Relaxed structures: GaAl3P2As2

One point defect at a time was put into GaAl3P2As2: Ga vacancy; F interstitial. The perfect cell has 32 atoms. Its lattice was held, and the atoms relaxed.

GaAl3P2As2 (R3m), relaxed in SOGGA (VASP):
{"group": "R3m", "cell": {"a": 3.926, "c": 38.503}, "sites": [["Al", "3a", 0, 0, 0.5027], ["Al", "3a", 0, 0, 0.7501], ["Al", "3a", 0, 0, 0.9973], ["As", "3a", 0, 0, 0.061], ["As", "3a", 0, 0, 0.8136], ["Ga", "3a", 0, 0, 0.2501], ["P", "3a", 0, 0, 0.3113], ["P", "3a", 0, 0, 0.564]]}

GaAl3P2As2 (R3m), relaxed in LDA (CP2K):
{"group": "R3m", "cell": {"a": 3.905, "c": 38.286}, "sites": [["Al", "3a", 0, 0, 0.0025], ["Al", "3a", 0, 0, 0.2499], ["Al", "3a", 0, 0, 0.4976], ["As", "3a", 0, 0, 0.1864], ["As", "3a", 0, 0, 0.9388], ["Ga", "3a", 0, 0, 0.7499], ["P", "3a", 0, 0, 0.4363], ["P", "3a", 0, 0, 0.6885]]}

A neutral Ga vacancy in GaAl3P2As2 (R3m), 32-atom cell, spin-polarized, relaxed in r2SCAN (our DFT code):
{"group": "R3m", "cell": {"a": 7.88, "c": 38.637}, "sites": [["Al", "3a", 0, 0, 0.0024], ["Al", "3a", 0, 0, 0.2509], ["Al", "3a", 0, 0, 0.4973], ["Al", "9b", 0.1667, 0.3334, 0.5833], ["Al", "9b", 0.1667, 0.3334, 0.3365], ["Al", "9b", 0.1669, 0.3339, 0.8303], ["As", "3a", 0, 0, 0.1874], ["As", "3a", 0, 0, 0.9388], ["As", "9b", 0.0001, 0.5, 0.1864], ["As", "9b", 0.1674, 0.3348, 0.2725], ["Ga", "9b", 0.0001, 0.5001, 0.7496], ["P", "3a", 0, 0, 0.4361], ["P", "3a", 0, 0, 0.6876], ["P", "9b", 0.0001, 0.5, 0.6884], ["P", "9b", 0.1703, 0.3406, 0.7696]]}

A neutral Ga vacancy in GaAl3P2As2 (R3m), 32-atom cell, spin-polarized, relaxed in PBEsol (our DFT code) (doubtful):
{"group": "R3m", "cell": {"a": 7.868, "c": 38.579}, "sites": [["Al", "3a", 0, 0, 0.0026], ["Al", "3a", 0, 0, 0.2513], ["Al", "3a", 0, 0, 0.4967], ["Al", "9b", 0.0002, 0.5001, 0.2499], ["Al", "9b", 0.1667, 0.3334, 0.8295], ["Al", "9b", 0.1703, 0.3407, 0.3374], ["As", "3a", 0, 0, 0.1872], ["As", "3a", 0, 0, 0.9387], ["As", "9b", 0.0001, 0.5, 0.1861], ["As", "9b", 0.168, 0.3359, 0.2729], ["Ga", "9b", 0.0012, 0.5006, 0.7493], ["P", "3a", 0, 0, 0.4355], ["P", "3a", 0, 0, 0.6927], ["P", "9b", 0.167, 0.3339, 0.0215], ["P", "9b", 0.1683, 0.3366, 0.7686]]}

A neutral Ga vacancy in GaAl3P2As2 (R3m), 32-atom cell, spin-polarized, relaxed in SOGGA (VASP) (doubtful):
{"group": "R3m", "cell": {"a": 7.851, "c": 38.503}, "sites": [["Al", "3a", 0, 0, 0.0028], ["Al", "3a", 0, 0, 0.2513], ["Al", "3a", 0, 0, 0.4964], ["Al", "9b", 0.0003, 0.5001, 0.2498], ["Al", "9b", 0.0003, 0.5002, 0.4957], ["Al", "9b", 0.1704, 0.3407, 0.3377], ["As", "3a", 0, 0, 0.1869], ["As", "3a", 0, 0, 0.9388], ["As", "9b", 0, 0.5, 0.186], ["As", "9b", 0.1681, 0.3362, 0.2732], ["Ga", "9b", 0.0022, 0.5011, 0.7495], ["P", "3a", 0, 0, 0.4352], ["P", "3a", 0, 0, 0.6936], ["P", "9b", 0.0011, 0.5006, 0.4347], ["P", "9b", 0.1669, 0.3338, 0.0217]]}

A neutral Ga vacancy in GaAl3P2As2 (R3m), 32-atom cell, spin-polarized, relaxed in LDA (CP2K) (doubtful):
{"group": "R3m", "cell": {"a": 7.81, "c": 38.286}, "sites": [["Al", "3a", 0, 0, 0.5032], ["Al", "3a", 0, 0, 0.7488], ["Al", "3a", 0, 0, 0.9975], ["Al", "9b", 0.0073, 0.5036, 0.996], ["Al", "9b", 0.1668, 0.3336, 0.0834], ["Al", "9b", 0.1668, 0.3336, 0.8371], ["As", "3a", 0, 0, 0.0614], ["As", "3a", 0, 0, 0.8129], ["As", "9b", 0.0025, 0.5012, 0.0605], ["As", "9b", 0.1667, 0.3334, 0.1472], ["Ga", "9b", 0.1674, 0.3347, 0.584], ["P", "3a", 0, 0, 0.3072], ["P", "3a", 0, 0, 0.5644], ["P", "9b", 0.0005, 0.5003, 0.3119], ["P", "9b", 0.0011, 0.5006, 0.5648]]}

A neutral F interstitial in GaAl3P2As2 (R3m), 32-atom cell, relaxed in r2SCAN (our DFT code):
{"group": "R3m", "cell": {"a": 7.88, "c": 38.637}, "sites": [["Al", "3a", 0, 0, 0.0031], ["Al", "3a", 0, 0, 0.262], ["Al", "3a", 0, 0, 0.4967], ["Al", "9b", 0.0054, 0.5027, 0.0018], ["Al", "9b", 0.1679, 0.3358, 0.5812], ["Al", "9b", 0.1719, 0.3439, 0.8309], ["As", "3a", 0, 0, 0.192], ["As", "3a", 0, 0, 0.9386], ["As", "9b", 0.1675, 0.335, 0.5184], ["As", "9b", 0.1757, 0.3515, 0.2711], ["F", "3a", 0, 0, 0.3104], ["Ga", "3a", 0, 0, 0.7494], ["Ga", "9b", 0.0027, 0.5013, 0.7497], ["P", "3a", 0, 0, 0.4357], ["P", "3a", 0, 0, 0.6885], ["P", "9b", 0.0046, 0.5023, 0.689], ["P", "9b", 0.167, 0.3341, 0.77]]}

A neutral F interstitial in GaAl3P2As2 (R3m), 32-atom cell, relaxed in PBEsol (our DFT code):
{"group": "R3m", "cell": {"a": 7.868, "c": 38.579}, "sites": [["Al", "3a", 0, 0, 0.0034], ["Al", "3a", 0, 0, 0.262], ["Al", "3a", 0, 0, 0.4965], ["Al", "9b", 0.0057, 0.5029, 0.0019], ["Al", "9b", 0.1684, 0.3367, 0.5809], ["Al", "9b", 0.1729, 0.3458, 0.8307], ["As", "3a", 0, 0, 0.1928], ["As", "3a", 0, 0, 0.9389], ["As", "9b", 0.1679, 0.3358, 0.5181], ["As", "9b", 0.176, 0.3521, 0.2712], ["F", "3a", 0, 0, 0.3111], ["Ga", "3a", 0, 0, 0.7494], ["Ga", "9b", 0.0027, 0.5013, 0.7498], ["P", "3a", 0, 0, 0.4355], ["P", "3a", 0, 0, 0.6885], ["P", "9b", 0.0045, 0.5023, 0.6891], ["P", "9b", 0.1671, 0.3341, 0.7699]]}

A neutral F interstitial in GaAl3P2As2 (R3m), 32-atom cell, relaxed in SOGGA (VASP):
{"group": "R3m", "cell": {"a": 7.851, "c": 38.503}, "sites": [["Al", "3a", 0, 0, 0.0036], ["Al", "3a", 0, 0, 0.2621], ["Al", "3a", 0, 0, 0.4963], ["Al", "9b", 0.0057, 0.5029, 0.0021], ["Al", "9b", 0.1687, 0.3374, 0.5807], ["Al", "9b", 0.1734, 0.3468, 0.8306], ["As", "3a", 0, 0, 0.1932], ["As", "3a", 0, 0, 0.9391], ["As", "9b", 0.1681, 0.3361, 0.5179], ["As", "9b", 0.1763, 0.3527, 0.2713], ["F", "3a", 0, 0, 0.3115], ["Ga", "3a", 0, 0, 0.7495], ["Ga", "9b", 0.0027, 0.5013, 0.7498], ["P", "3a", 0, 0, 0.4353], ["P", "3a", 0, 0, 0.6886], ["P", "9b", 0.0045, 0.5022, 0.6892], ["P", "9b", 0.1671, 0.3343, 0.7697]]}

A neutral F interstitial in GaAl3P2As2 (R3m), 32-atom cell, relaxed in LDA (CP2K):
{"group": "R3m", "cell": {"a": 7.81, "c": 38.286}, "sites": [["Al", "3a", 0, 0, 0.5034], ["Al", "3a", 0, 0, 0.7384], ["Al", "3a", 0, 0, 0.9967], ["Al", "9b", 0.0031, 0.5016, 0.7523], ["Al", "9b", 0.0118, 0.5059, 0.5025], ["Al", "9b", 0.1699, 0.3399, 0.3315], ["As", "3a", 0, 0, 0.0612], ["As", "3a", 0, 0, 0.8075], ["As", "9b", 0.0023, 0.5011, 0.8152], ["As", "9b", 0.0179, 0.509, 0.0622], ["F", "3a", 0, 0, 0.6887], ["Ga", "3a", 0, 0, 0.2507], ["Ga", "9b", 0.168, 0.3361, 0.5835], ["P", "3a", 0, 0, 0.3117], ["P", "3a", 0, 0, 0.5644], ["P", "9b", 0.0006, 0.5003, 0.5634], ["P", "9b", 0.169, 0.338, 0.6442]]}
